Relaxed structures from a DFT study of P on N's site in BN (F-43m)

They can include metastable forms and reference structures, such as a clean host or a free molecule. Learned potentials proposed many of the starting structures, and made any amorphous part.

A periodic cell (B140N139P, charge +2, atomic moments summing to 1.7 μB), relaxed in r2SCAN:
280
Lattice="0 -10.829 -7.2194 10.829 7.2194 0 7.2194 0 10.829" pbc="T T T"
P 0.906 -9.942 -6.306
N 2.73 -8.097 -6.318
N 9.899 -4.541 -6.32
B 3.631 -9.031 -5.406
B 1.804 -7.191 -5.411
B 5.419 -7.219 -5.415
B 7.213 -5.416 -5.417
B 9 -3.61 -5.416
B 10.692 -1.648 -5.294
N 2.756 -9.936 -4.466
N 0.9 -8.084 -4.481
N 4.517 -8.122 -4.512
N 2.709 -6.312 -4.513
N 6.317 -6.317 -4.514
N 4.513 -4.511 -4.514
N 8.118 -4.512 -4.514
N 6.316 -2.706 -4.514
N 9.901 -2.705 -4.49
B 1.811 -9.026 -3.589
B 3.611 -7.219 -3.61
B 7.221 -7.22 -3.611
B 1.805 -5.408 -3.608
B 5.413 -5.414 -3.612
B 9.023 -5.416 -3.61
B 3.61 -3.608 -3.612
B 7.211 -3.608 -3.61
B 10.832 -3.617 -3.591
B 8.992 -1.788 -3.582
B 10.815 0.035 -3.579
N 2.71 -8.12 -2.705
N 6.321 -8.121 -2.709
N 4.513 -6.318 -2.711
N 8.124 -6.316 -2.71
N 2.709 -4.513 -2.709
N 6.316 -4.512 -2.71
N 9.927 -4.512 -2.708
N 4.513 -2.707 -2.708
N 8.114 -2.706 -2.704
N 11.733 -2.708 -2.707
N 6.315 -0.902 -2.707
N 9.921 -0.895 -2.702
N 8.118 0.904 -2.707
N 11.732 0.914 -2.698
B 3.614 -9.025 -1.801
B 5.415 -7.219 -1.809
B 3.61 -5.416 -1.807
B 7.219 -5.413 -1.809
B 10.83 -5.418 -1.803
B 1.806 -3.617 -1.808
B 5.414 -3.611 -1.806
B 9.023 -3.607 -1.803
B 12.637 -3.615 -1.802
B 3.611 -1.809 -1.806
B 7.212 -1.801 -1.798
B 10.826 -1.801 -1.8
B 5.416 -0.001 -1.804
B 9.016 0.007 -1.796
B 12.634 0.003 -1.799
B 7.215 1.804 -1.805
B 10.824 1.811 -1.798
N 4.513 -8.12 -0.905
N 8.124 -8.121 -0.906
N 2.708 -6.316 -0.903
N 6.318 -6.316 -0.908
N 9.928 -6.315 -0.907
N 4.514 -4.515 -0.906
N 8.123 -4.508 -0.909
N 11.732 -4.512 -0.905
N 2.71 -2.714 -0.905
N 6.318 -2.708 -0.904
N 9.927 -2.705 -0.906
N 13.534 -2.707 -0.907
N 0.901 -0.938 -0.939
N 4.516 -0.906 -0.903
N 8.12 -0.901 -0.902
N 11.731 -0.901 -0.904
N 6.316 0.902 -0.903
N 9.925 0.905 -0.901
N 8.118 2.705 -0.904
N 11.732 2.708 -0.902
N 9.921 4.504 -0.909
B 5.412 -9.023 -0.01
B 3.609 -7.218 -0.001
B 7.219 -7.215 -0.012
B 5.416 -5.416 -0.004
B 9.027 -5.404 -0.012
B 12.633 -5.413 -0.005
B 3.615 -3.619 0
B 7.221 -3.609 -0.002
B 10.83 -3.606 -0.003
B 14.43 -3.612 -0.012
B 1.812 -1.831 0.001
B 5.421 -1.811 0.002
B 9.024 -1.804 0.001
B 12.632 -1.803 -0.002
B 3.63 -0.012 0.006
B 7.219 -0.001 0.003
B 10.827 0.001 0.001
B 5.418 1.803 -0.001
B 9.02 1.803 0.002
B 12.634 1.802 0.001
B 7.211 3.602 -0.005
B 10.825 3.602 -0.001
B 8.991 5.384 -0.017
N 6.316 -8.119 0.893
N 4.514 -6.317 0.9
N 8.124 -6.304 0.886
N 11.732 -6.316 0.898
N 2.709 -4.515 0.901
N 6.323 -4.515 0.899
N 9.929 -4.508 0.896
N 13.534 -4.512 0.897
N 4.529 -2.725 0.902
N 8.123 -2.707 0.9
N 11.732 -2.705 0.898
N 15.328 -2.707 0.886
N 2.756 -0.953 0.911
N 6.319 -0.905 0.903
N 9.927 -0.902 0.9
N 13.534 -0.9 0.898
N 4.515 0.899 0.903
N 8.121 0.902 0.902
N 11.731 0.903 0.9
N 6.314 2.704 0.901
N 9.925 2.706 0.902
N 8.112 4.503 0.901
N 11.733 4.507 0.903
B 7.213 -9.021 1.772
B 5.412 -7.216 1.799
B 9.035 -7.179 1.763
B 3.61 -5.416 1.804
B 7.222 -5.407 1.798
B 10.836 -5.4 1.794
B 5.425 -3.618 1.804
B 9.026 -3.605 1.801
B 12.632 -3.605 1.798
B 16.207 -3.619 1.764
B 3.642 -1.84 1.812
B 7.223 -1.807 1.805
B 10.828 -1.803 1.803
B 14.429 -1.802 1.796
B 5.423 -0.008 1.811
B 9.025 -0.001 1.804
B 12.63 0.001 1.802
B 7.22 1.802 1.806
B 10.828 1.802 1.805
B 9.021 3.602 1.805
B 12.638 3.599 1.809
B 10.831 5.391 1.811
B 1.934 -0.131 1.93
N 6.279 -9.93 2.664
N 8.124 -8.084 2.668
N 6.316 -6.311 2.702
N 9.933 -6.308 2.698
N 4.516 -4.515 2.706
N 8.125 -4.511 2.704
N 11.735 -4.509 2.703
N 15.333 -4.517 2.698
N 6.323 -2.712 2.707
N 9.928 -2.707 2.705
N 13.536 -2.706 2.703
N 4.527 -0.913 2.715
N 8.124 -0.903 2.706
N 11.731 -0.902 2.705
N 15.335 -0.899 2.702
N 6.32 0.9 2.708
N 9.927 0.901 2.706
N 13.534 0.903 2.704
N 8.122 2.705 2.706
N 11.731 2.705 2.707
N 9.925 4.506 2.708
N 13.545 4.497 2.714
N 11.741 6.267 2.753
B 9.15 -8.867 3.455
B 7.212 -7.188 3.604
B 10.86 -7.184 3.591
B 5.411 -5.408 3.607
B 9.027 -5.402 3.604
B 12.638 -5.405 3.603
B 7.222 -3.608 3.608
B 10.829 -3.605 3.606
B 14.429 -3.609 3.602
B 5.425 -1.812 3.614
B 9.025 -1.804 3.607
B 12.63 -1.803 3.606
B 16.215 -1.799 3.601
B 3.642 -0.01 3.641
B 7.223 -0.003 3.61
B 10.828 -0.001 3.607
B 14.428 0.005 3.605
B 5.423 1.802 3.614
B 9.024 1.801 3.608
B 12.632 1.803 3.609
B 10.829 3.601 3.613
B 14.443 3.601 3.613
B 12.642 5.38 3.64
N 8.122 -6.311 4.51
N 11.74 -6.309 4.51
N 6.318 -4.512 4.511
N 9.929 -4.511 4.509
N 13.538 -4.51 4.509
N 4.516 -2.712 4.514
N 8.125 -2.709 4.511
N 11.733 -2.707 4.509
N 15.338 -2.705 4.509
N 6.323 -0.906 4.515
N 9.928 -0.903 4.51
N 13.535 -0.901 4.51
N 17.107 -0.859 4.514
N 4.529 0.901 4.526
N 8.123 0.901 4.511
N 11.731 0.902 4.511
N 15.328 0.915 4.511
N 9.927 2.704 4.511
N 13.534 2.706 4.514
N 11.732 4.496 4.525
N 13.545 6.307 4.523
B 7.214 -5.405 5.414
B 10.831 -5.406 5.413
B 5.413 -3.611 5.412
B 9.025 -3.607 5.411
B 12.631 -3.607 5.412
B 7.222 -1.808 5.411
B 10.828 -1.804 5.41
B 14.427 -1.8 5.414
B 5.424 -0.004 5.419
B 9.025 -0.002 5.409
B 12.63 0.001 5.412
B 16.205 0.038 5.421
B 7.222 1.804 5.41
B 10.829 1.802 5.411
B 14.428 1.813 5.414
B 9.025 3.61 5.41
B 12.633 3.602 5.42
B 14.443 5.407 5.418
N 8.123 -4.513 6.313
N 6.317 -2.711 6.314
N 9.929 -2.708 6.314
N 8.124 -0.905 6.315
N 11.732 -0.903 6.314
N 15.332 -0.895 6.319
N 6.322 0.902 6.317
N 9.928 0.901 6.314
N 13.535 0.903 6.316
N 17.139 0.913 6.321
N 11.733 2.704 6.318
N 15.339 2.709 6.317
N 13.537 4.509 6.319
N 15.343 6.313 6.316
B 7.215 -3.616 7.21
B 9.025 -1.809 7.21
B 12.63 -1.804 7.218
B 7.219 -0.005 7.208
B 10.83 -0.002 7.21
B 14.427 0.006 7.224
B 9.027 1.806 7.206
B 12.636 1.807 7.213
B 16.234 1.813 7.223
B 10.834 3.616 7.207
B 14.436 3.61 7.217
B 16.238 5.407 7.208
N 8.123 -2.719 8.11
N 6.312 -0.909 8.11
N 9.929 -0.905 8.116
N 8.123 0.902 8.115
N 11.738 0.899 8.115
N 9.932 2.712 8.112
N 13.537 2.707 8.12
N 17.144 2.708 8.121
N 15.34 4.51 8.119
B 7.206 -1.839 8.988
B 9.023 -0.007 8.996
B 10.858 1.822 8.99
B 12.64 3.616 9.014
B 16.233 3.601 9.018
B 14.429 5.411 9.013
N 9.947 0.899 9.903
N 11.736 2.711 9.92
N 13.535 4.512 9.922
B 17.911 7.094 10.674

A periodic cell (B140N139P, charge +1, atomic moments summing to 0.8 μB), relaxed in r2SCAN:
280
Lattice="0 -10.829 -7.2194 10.829 7.2194 0 7.2194 0 10.829" pbc="T T T"
P 0.92 -9.915 -6.308
N 2.751 -8.079 -6.324
N 9.895 -4.541 -6.319
B 3.629 -9.021 -5.415
B 1.81 -7.202 -5.419
B 5.418 -7.215 -5.417
B 7.212 -5.415 -5.416
B 8.995 -3.607 -5.408
B 10.672 -1.688 -5.303
N 2.748 -9.932 -4.476
N 0.9 -8.09 -4.484
N 4.519 -8.119 -4.511
N 2.711 -6.312 -4.513
N 6.317 -6.316 -4.513
N 4.513 -4.509 -4.514
N 8.113 -4.514 -4.512
N 6.313 -2.706 -4.512
N 9.875 -2.7 -4.47
B 1.807 -9.025 -3.596
B 3.612 -7.217 -3.61
B 7.22 -7.219 -3.611
B 1.805 -5.411 -3.609
B 5.413 -5.413 -3.612
B 9.021 -5.416 -3.609
B 3.61 -3.608 -3.612
B 7.21 -3.608 -3.606
B 10.824 -3.615 -3.593
B 8.987 -1.799 -3.58
B 10.817 0.024 -3.587
N 2.709 -8.119 -2.706
N 6.32 -8.121 -2.708
N 4.513 -6.316 -2.709
N 8.121 -6.316 -2.71
N 2.708 -4.512 -2.709
N 6.313 -4.512 -2.709
N 9.922 -4.512 -2.705
N 4.512 -2.708 -2.709
N 8.103 -2.704 -2.694
N 11.729 -2.707 -2.708
N 6.314 -0.902 -2.707
N 9.918 -0.896 -2.7
N 8.117 0.904 -2.707
N 11.73 0.912 -2.699
B 3.613 -9.024 -1.804
B 5.415 -7.219 -1.809
B 3.61 -5.416 -1.807
B 7.218 -5.412 -1.809
B 10.828 -5.417 -1.805
B 1.806 -3.616 -1.807
B 5.414 -3.61 -1.805
B 9.018 -3.606 -1.804
B 12.635 -3.613 -1.805
B 3.614 -1.807 -1.808
B 7.209 -1.803 -1.797
B 10.824 -1.801 -1.802
B 5.418 -0.001 -1.81
B 9.017 0.004 -1.799
B 12.633 0.002 -1.802
B 7.215 1.804 -1.807
B 10.824 1.808 -1.799
N 4.513 -8.12 -0.905
N 8.124 -8.119 -0.908
N 2.707 -6.316 -0.903
N 6.317 -6.316 -0.909
N 9.927 -6.313 -0.909
N 4.513 -4.515 -0.906
N 8.121 -4.507 -0.909
N 11.731 -4.511 -0.907
N 2.711 -2.714 -0.906
N 6.314 -2.708 -0.9
N 9.924 -2.704 -0.906
N 13.535 -2.706 -0.908
N 0.905 -0.924 -0.924
N 4.519 -0.907 -0.906
N 8.117 -0.9 -0.9
N 11.73 -0.9 -0.904
N 6.316 0.902 -0.904
N 9.923 0.905 -0.9
N 8.118 2.706 -0.904
N 11.731 2.708 -0.902
N 9.922 4.505 -0.906
B 5.414 -9.023 -0.008
B 3.61 -7.219 -0.002
B 7.222 -7.213 -0.011
B 5.417 -5.415 -0.004
B 9.025 -5.404 -0.012
B 12.632 -5.415 -0.007
B 3.616 -3.619 0
B 7.22 -3.609 -0.002
B 10.829 -3.606 -0.005
B 14.431 -3.613 -0.011
B 1.817 -1.83 0.004
B 5.419 -1.811 0.002
B 9.022 -1.803 -0.001
B 12.631 -1.804 -0.003
B 3.631 -0.006 -0.006
B 7.217 0 0.002
B 10.826 0.001 0.001
B 5.417 1.806 -0.005
B 9.02 1.803 0.001
B 12.634 1.803 0.001
B 7.209 3.603 -0.006
B 10.827 3.602 0.001
B 8.986 5.38 -0.014
N 6.316 -8.118 0.893
N 4.513 -6.317 0.898
N 8.126 -6.301 0.881
N 11.734 -6.313 0.895
N 2.71 -4.516 0.901
N 6.323 -4.515 0.899
N 9.929 -4.506 0.894
N 13.535 -4.511 0.896
N 4.529 -2.727 0.903
N 8.122 -2.707 0.9
N 11.731 -2.704 0.898
N 15.332 -2.707 0.89
N 2.759 -0.956 0.909
N 6.318 -0.905 0.903
N 9.925 -0.901 0.901
N 13.534 -0.901 0.898
N 4.516 0.9 0.901
N 8.12 0.903 0.903
N 11.73 0.903 0.901
N 6.315 2.706 0.9
N 9.924 2.707 0.902
N 8.11 4.503 0.9
N 11.733 4.507 0.904
B 7.224 -9.013 1.778
B 5.413 -7.215 1.799
B 9.03 -7.187 1.768
B 3.612 -5.417 1.804
B 7.224 -5.41 1.796
B 10.833 -5.406 1.795
B 5.426 -3.62 1.804
B 9.027 -3.607 1.8
B 12.631 -3.606 1.799
B 16.209 -3.622 1.769
B 3.644 -1.841 1.809
B 7.222 -1.807 1.805
B 10.828 -1.802 1.802
B 14.431 -1.802 1.798
B 5.421 -0.004 1.807
B 9.023 0 1.805
B 12.631 0.001 1.802
B 7.219 1.803 1.805
B 10.828 1.802 1.804
B 9.02 3.603 1.805
B 12.639 3.6 1.808
B 10.831 5.39 1.813
B 1.925 -0.146 1.919
N 6.288 -9.925 2.678
N 8.131 -8.073 2.654
N 6.316 -6.311 2.699
N 9.935 -6.304 2.696
N 4.516 -4.516 2.705
N 8.125 -4.512 2.702
N 11.734 -4.506 2.701
N 15.333 -4.515 2.7
N 6.323 -2.713 2.707
N 9.928 -2.706 2.704
N 13.535 -2.705 2.702
N 4.525 -0.912 2.713
N 8.123 -0.904 2.707
N 11.731 -0.901 2.704
N 15.334 -0.898 2.7
N 6.319 0.901 2.708
N 9.926 0.902 2.706
N 13.534 0.903 2.704
N 8.12 2.706 2.707
N 11.731 2.705 2.706
N 9.922 4.507 2.708
N 13.544 4.497 2.713
N 11.739 6.268 2.752
B 9.144 -8.905 3.464
B 7.217 -7.199 3.6
B 10.857 -7.191 3.599
B 5.413 -5.412 3.606
B 9.029 -5.408 3.602
B 12.638 -5.405 3.604
B 7.224 -3.612 3.608
B 10.83 -3.606 3.605
B 14.429 -3.606 3.605
B 5.424 -1.813 3.612
B 9.026 -1.805 3.607
B 12.631 -1.802 3.606
B 16.216 -1.792 3.608
B 3.639 -0.01 3.634
B 7.223 -0.002 3.61
B 10.828 0 3.607
B 14.43 0.006 3.607
B 5.422 1.805 3.612
B 9.024 1.803 3.608
B 12.633 1.804 3.609
B 10.828 3.603 3.612
B 14.443 3.6 3.611
B 12.638 5.38 3.638
N 8.123 -6.315 4.507
N 11.746 -6.301 4.508
N 6.318 -4.514 4.51
N 9.93 -4.511 4.509
N 13.538 -4.507 4.509
N 4.516 -2.713 4.512
N 8.125 -2.71 4.51
N 11.732 -2.705 4.509
N 15.334 -2.703 4.51
N 6.323 -0.906 4.514
N 9.928 -0.903 4.51
N 13.533 -0.9 4.509
N 17.095 -0.854 4.515
N 4.527 0.901 4.523
N 8.123 0.902 4.512
N 11.731 0.902 4.509
N 15.325 0.918 4.509
N 9.926 2.705 4.51
N 13.534 2.707 4.512
N 11.731 4.497 4.524
N 13.543 6.309 4.519
B 7.217 -5.412 5.413
B 10.834 -5.408 5.411
B 5.415 -3.614 5.412
B 9.026 -3.61 5.411
B 12.632 -3.606 5.412
B 7.223 -1.809 5.411
B 10.829 -1.805 5.411
B 14.427 -1.798 5.417
B 5.424 -0.004 5.418
B 9.026 -0.001 5.411
B 12.632 0.002 5.412
B 16.206 0.032 5.416
B 7.223 1.805 5.412
B 10.831 1.805 5.411
B 14.43 1.811 5.412
B 9.026 3.612 5.41
B 12.633 3.602 5.417
B 14.442 5.407 5.416
N 8.123 -4.514 6.314
N 6.319 -2.711 6.314
N 9.928 -2.708 6.314
N 8.124 -0.905 6.315
N 11.732 -0.903 6.313
N 15.326 -0.895 6.322
N 6.322 0.902 6.317
N 9.929 0.902 6.312
N 13.536 0.905 6.313
N 17.139 0.911 6.319
N 11.734 2.706 6.314
N 15.339 2.708 6.316
N 13.537 4.509 6.316
N 15.343 6.314 6.316
B 7.216 -3.618 7.212
B 9.027 -1.808 7.212
B 12.631 -1.803 7.219
B 7.223 -0.001 7.211
B 10.834 0.001 7.211
B 14.429 0.004 7.221
B 9.031 1.81 7.208
B 12.639 1.804 7.21
B 16.236 1.808 7.22
B 10.833 3.614 7.208
B 14.436 3.607 7.215
B 16.239 5.406 7.209
N 8.123 -2.716 8.114
N 6.315 -0.907 8.115
N 9.93 -0.906 8.115
N 8.126 0.904 8.115
N 11.747 0.903 8.105
N 9.935 2.716 8.105
N 13.538 2.708 8.117
N 17.144 2.707 8.122
N 15.34 4.511 8.119
B 7.205 -1.837 8.993
B 9.037 0.005 9
B 10.861 1.81 8.988
B 12.637 3.613 9.015
B 16.235 3.601 9.018
B 14.429 5.41 9.014
N 9.978 0.911 9.875
N 11.743 2.714 9.916
N 13.537 4.514 9.921
B 17.894 7.077 10.689

A periodic cell (B64N63P, charge +2, net moment 2 μB), relaxed in HSE06:
128
Lattice="-7.2194 0 7.2194 0 7.2194 7.2194 -7.2194 7.2194 0" pbc="T T T"
B -1.834 3.64 1.811
B -3.578 5.381 1.811
B -0.153 1.963 1.919
B -5.26 7.058 1.919
N -2.714 2.711 2.71
N -4.505 4.502 2.711
N -6.308 6.278 2.735
N -8.154 8.127 2.733
B -1.829 1.82 3.633
B -3.608 3.609 3.61
B -0.013 3.635 3.633
B -9.023 5.413 3.611
B -5.4 5.386 3.633
B -1.805 5.412 3.61
B -7.217 7.218 3.626
B -3.584 7.202 3.633
B -5.415 9.022 3.627
N -4.51 2.707 4.511
N -6.317 4.509 4.513
N -2.707 4.511 4.512
N -8.119 6.318 4.51
N -4.507 6.311 4.516
N -9.927 8.119 4.513
N -6.316 8.12 4.511
N -8.126 9.93 4.516
B -3.579 1.821 5.386
B -9.025 3.611 5.413
B -5.399 3.639 5.386
B -1.805 3.609 5.41
B -7.22 5.418 5.418
B -3.608 5.413 5.411
B -0.014 5.382 5.386
B -9.019 7.216 5.419
B -5.413 7.218 5.421
B -1.834 7.202 5.386
B -7.218 9.023 5.42
B -3.614 9.024 5.418
B -5.413 10.822 5.418
N -6.316 2.73 6.296
N -8.121 4.514 6.314
N -4.509 4.515 6.314
N -9.923 6.315 6.314
N -6.316 6.316 6.315
N -2.709 6.313 6.314
N -11.71 8.119 6.298
N -8.12 8.121 6.315
N -4.511 8.12 6.315
N -9.922 9.927 6.315
N -6.317 9.925 6.316
N -8.124 11.726 6.314
B -5.252 1.97 7.05
B -0.161 7.052 7.05
B -7.228 3.639 7.224
B -3.58 3.637 7.198
B -9.021 5.416 7.22
B -5.415 5.424 7.221
B -1.832 5.384 7.199
B -10.8 7.207 7.224
B -7.218 7.22 7.221
B -3.618 7.22 7.221
B -9.014 9.02 7.221
B -5.415 9.021 7.221
B -1.833 9.033 7.224
B -7.216 10.818 7.221
B -3.612 10.824 7.22
B -5.404 12.602 7.224
N -8.169 2.755 8.127
N -9.926 4.511 8.12
N -6.318 4.516 8.121
N -11.682 6.265 8.127
N -8.12 6.316 8.121
N -4.512 6.317 8.12
P -13.535 8.12 8.149
N -9.922 8.118 8.122
N -6.316 8.12 8.12
N -2.711 8.122 8.122
N -11.711 9.946 8.123
N -8.12 9.924 8.12
N -4.512 9.924 8.121
N -9.926 11.729 8.126
N -6.314 11.725 8.122
N -8.14 13.514 8.123
B -5.419 3.637 9.031
B -7.222 5.423 9.028
B -3.614 5.42 9.027
B -9.014 7.215 9.027
B -5.417 7.221 9.023
B -1.831 7.223 9.03
B -10.802 9.017 9.03
B -7.216 9.019 9.024
B -3.618 9.026 9.027
B -9.017 10.821 9.027
B -5.41 10.818 9.028
B -7.213 12.604 9.031
N -8.126 4.519 9.93
N -9.918 6.31 9.93
N -6.316 6.317 9.927
N -8.12 8.12 9.926
N -4.512 8.12 9.926
N -9.923 9.924 9.925
N -6.316 9.923 9.926
N -11.731 11.734 9.925
N -8.12 11.726 9.925
N -9.929 13.536 9.925
N -11.697 8.114 9.953
N -13.543 9.961 9.954
B -5.415 5.417 10.827
B -7.219 7.218 10.821
B -3.613 7.219 10.827
B -9.019 9.022 10.827
B -5.413 9.023 10.821
B -10.828 10.828 10.831
B -7.218 10.823 10.827
N -8.123 6.314 11.731
N -9.924 8.122 11.732
N -6.316 8.12 11.729
N -11.732 9.923 11.729
N -8.119 9.923 11.73
N -13.535 11.731 11.732
N -9.926 11.73 11.728
N -11.733 13.537 11.729
B -5.414 7.216 12.609
B -7.218 9.024 12.609
B -10.827 12.631 12.632
N -8.141 8.122 13.518
N -9.929 9.926 13.533
N -11.73 11.726 13.533
N -13.535 13.511 13.516

A periodic cell (B64N63P), relaxed in HSE06:
128
Lattice="-7.2194 0 7.2194 0 7.2194 7.2194 -7.2194 7.2194 0" pbc="T T T"
B -3.611 1.805 1.807
B -5.412 3.606 1.807
B -1.823 3.627 1.804
B -3.589 5.394 1.804
B -0.119 1.923 1.924
B -5.294 7.098 1.925
N -2.712 2.709 2.709
N -4.508 4.505 2.708
N -6.309 6.273 2.747
N -8.162 8.127 2.748
B -5.412 1.805 3.608
B -3.61 3.608 3.609
B -5.415 5.393 3.63
B -1.804 5.414 3.609
B -7.221 7.215 3.621
B -3.589 7.22 3.63
B -9.042 9.022 3.629
B -5.411 9.025 3.621
B -7.217 10.846 3.629
N -4.508 2.709 4.505
N -6.318 4.51 4.511
N -2.707 4.511 4.51
N -8.123 6.314 4.514
N -4.508 6.312 4.516
N -9.925 8.12 4.511
N -6.316 8.12 4.512
N -8.124 9.928 4.517
B -9.024 3.609 5.414
B -5.415 3.628 5.395
B -7.22 5.414 5.416
B -3.61 5.413 5.415
B -9.023 7.217 5.416
B -5.412 7.216 5.416
B -1.823 7.219 5.396
B -10.809 9.021 5.396
B -7.22 9.024 5.416
B -3.609 9.024 5.416
B -9.023 10.827 5.415
B -5.413 10.827 5.415
B -7.217 12.614 5.396
N -6.31 2.748 6.274
N -8.122 4.513 6.314
N -4.508 4.516 6.312
N -9.923 6.314 6.314
N -6.316 6.316 6.316
N -2.713 6.312 6.312
N -11.689 8.126 6.274
N -8.12 8.121 6.316
N -4.512 8.12 6.316
N -9.92 9.928 6.312
N -6.316 9.925 6.316
N -8.124 11.723 6.312
B -5.295 1.923 7.1
B -0.119 7.099 7.101
B -7.22 3.62 7.218
B -9.022 5.414 7.219
B -5.412 5.415 7.218
B -10.817 7.216 7.218
B -7.219 7.218 7.219
B -3.61 7.216 7.218
B -9.022 9.024 7.218
B -5.414 9.023 7.219
B -1.815 9.024 7.218
B -10.809 10.847 7.221
B -7.22 10.826 7.219
B -3.609 10.827 7.219
B -9.042 12.613 7.221
B -5.412 12.621 7.217
N -8.163 2.748 8.126
N -9.925 4.51 8.119
N -6.315 4.513 8.12
N -11.689 6.274 8.126
N -8.12 6.316 8.12
N -4.511 6.316 8.121
P -13.535 8.121 8.122
N -9.924 8.12 8.121
N -6.316 8.12 8.12
N -2.71 8.12 8.121
N -8.121 9.925 8.12
N -4.512 9.925 8.12
N -11.689 9.967 8.113
N -9.925 11.73 8.12
N -6.316 11.728 8.121
N -8.162 13.493 8.114
B -5.412 3.619 9.027
B -7.22 5.414 9.026
B -9.022 7.216 9.026
B -5.414 7.218 9.024
B -1.815 7.216 9.027
B -10.817 9.025 9.027
B -7.219 9.023 9.024
B -9.023 10.827 9.025
B -10.828 12.633 9.025
B -7.221 12.621 9.027
N -8.124 4.516 9.929
N -9.92 6.313 9.928
N -6.315 6.316 9.925
N -8.121 8.121 9.925
N -4.512 8.12 9.925
N -9.922 9.926 9.926
N -6.317 9.924 9.925
N -11.729 11.734 9.926
N -8.122 11.726 9.926
N -9.93 13.534 9.926
N -11.689 8.114 9.967
N -13.542 9.966 9.966
B -7.22 7.216 10.827
B -9.022 9.024 10.829
B -10.828 10.828 10.83
B -7.219 10.827 10.829
B -12.633 12.633 10.829
B -9.024 12.632 10.83
B -10.829 14.437 10.829
N -8.124 6.312 11.724
N -9.925 8.121 11.73
N -6.316 8.12 11.726
N -11.728 9.927 11.734
N -8.122 9.926 11.727
N -13.535 11.73 11.731
N -9.926 11.73 11.73
N -11.73 13.534 11.726
B -5.412 7.216 12.623
B -7.22 9.025 12.623
B -10.828 12.632 12.633
N -8.162 8.114 13.492
N -9.929 9.926 13.534
N -11.729 11.727 13.534
N -13.541 13.494 13.493

A periodic cell (B64N63P, charge +1, net moment 1 μB), relaxed in HSE06:
128
Lattice="-7.2194 0 7.2194 0 7.2194 7.2194 -7.2194 7.2194 0" pbc="T T T"
B -3.61 3.607 0.002
B -1.819 0.007 1.812
B -3.611 1.806 1.806
B -5.41 3.605 1.806
B -1.826 3.63 1.808
B -7.21 5.397 1.812
B -3.588 5.39 1.808
B -0.127 1.942 1.934
B -5.278 7.086 1.935
N -2.713 2.709 2.711
N -4.507 4.502 2.712
N -6.31 6.273 2.752
N -8.161 8.127 2.75
B -1.825 1.809 3.633
B -3.607 3.608 3.607
B -0.004 3.63 3.634
B -9.024 5.412 3.612
B -5.407 5.392 3.632
B -1.805 5.412 3.607
B -7.22 7.216 3.631
B -3.588 7.212 3.633
B -5.412 9.024 3.632
N -4.51 2.707 4.505
N -6.316 4.508 4.511
N -2.706 4.509 4.514
N -8.123 6.313 4.516
N -4.506 6.309 4.522
N -9.93 8.119 4.512
N -6.317 8.12 4.519
N -8.127 9.93 4.521
B -3.586 1.809 5.385
B -5.409 3.632 5.386
B -1.804 3.608 5.413
B -7.218 5.413 5.418
B -3.607 5.412 5.413
B -0.002 5.388 5.385
B -9.023 7.217 5.417
B -5.412 7.215 5.421
B -7.222 9.024 5.422
B -3.61 9.022 5.418
B -5.414 10.826 5.418
N -6.317 2.734 6.278
N -8.123 4.514 6.313
N -4.51 4.511 6.315
N -9.923 6.314 6.314
N -6.316 6.314 6.317
N -2.708 6.314 6.314
N -11.704 8.118 6.279
N -8.122 8.118 6.318
N -4.511 8.12 6.317
N -9.926 9.925 6.315
N -6.316 9.924 6.318
N -8.123 11.727 6.314
B -5.282 1.937 7.04
B -0.118 7.096 7.043
B -7.229 3.627 7.221
B -3.591 3.627 7.201
B -9.024 5.413 7.221
B -5.415 5.417 7.221
B -1.821 5.396 7.202
B -10.81 7.208 7.222
B -7.218 7.218 7.222
B -3.612 7.218 7.22
B -9.019 9.022 7.22
B -5.413 9.021 7.222
B -1.821 9.031 7.219
B -7.218 10.823 7.219
B -5.407 12.613 7.219
N -8.163 2.749 8.127
N -9.926 4.51 8.122
N -6.319 4.511 8.121
N -11.688 6.271 8.127
N -8.122 6.315 8.12
N -4.512 6.315 8.119
N -9.924 8.117 8.12
N -6.316 8.119 8.121
N -2.706 8.122 8.119
N -11.723 9.932 8.128
N -8.121 9.924 8.12
N -4.511 9.924 8.121
N -9.928 11.729 8.125
N -6.315 11.728 8.12
N -8.134 13.521 8.124
P -13.543 8.112 8.157
B -5.424 3.626 9.034
B -7.223 5.417 9.026
B -3.614 5.417 9.026
B -9.02 7.213 9.027
B -5.414 7.218 9.023
B -10.811 9.011 9.034
B -7.217 9.021 9.023
B -9.02 10.822 9.025
N -8.125 4.518 9.93
N -9.919 6.31 9.93
N -6.317 6.315 9.923
N -8.121 8.119 9.923
N -4.511 8.121 9.923
N -9.924 9.925 9.925
N -6.315 9.925 9.923
N -11.73 11.731 9.925
N -8.122 11.728 9.924
N -9.927 13.533 9.924
N -11.688 8.112 9.973
N -13.543 9.97 9.974
B -5.414 5.415 10.825
B -7.221 7.215 10.82
B -3.611 7.217 10.824
B -9.023 9.02 10.825
B -5.413 9.023 10.82
B -10.828 10.826 10.831
B -7.218 10.825 10.825
N -8.124 6.312 11.723
N -9.925 8.119 11.73
N -6.317 8.12 11.723
N -11.729 9.926 11.736
N -8.124 9.927 11.721
N -13.535 11.731 11.73
N -9.926 11.729 11.729
N -11.728 13.532 11.723
B -9.046 7.214 12.604
B -5.412 7.211 12.603
B -7.226 9.025 12.604
B -9.025 10.828 12.633
B -10.827 12.63 12.633
N -8.155 8.117 13.493
N -9.93 9.926 13.533
N -11.729 11.726 13.533
N -13.537 13.499 13.491
